Relaxed structures: LaCrGe3

In LaCrGe3, every La atom was replaced by Y, Ce, Sm or Gd. Each began in the structure of LaCrGe3, and the atoms and the lattice relaxed within its symmetry.

LaCrGe3 (P63/mmc), spin-polarized, relaxed in WC (GPAW):
{"group": "P6_3/mmc", "cell": {"a": 6.14, "c": 5.668}, "sites": [["Cr", "2a", 0, 0, 0], ["Ge", "6h", 0.1909, 0.3819, 0.25], ["La", "2d", "1/3", "2/3", 0.75]]}

YCrGe3 (P63/mmc), spin-polarized, relaxed in WC (GPAW):
{"group": "P6_3/mmc", "cell": {"a": 6.018, "c": 5.592}, "sites": [["Cr", "2a", 0, 0, 0], ["Ge", "6h", 0.1923, 0.3847, 0.25], ["Y", "2d", "1/3", "2/3", 0.75]]}

SmCrGe3 (P63/mmc), spin-polarized, relaxed in PBEsol (VASP):
{"group": "P6_3/mmc", "cell": {"a": 6.056, "c": 5.595}, "sites": [["Cr", "2a", 0, 0, 0], ["Ge", "6h", 0.1917, 0.3834, 0.25], ["Sm", "2d", "1/3", "2/3", 0.75]]}
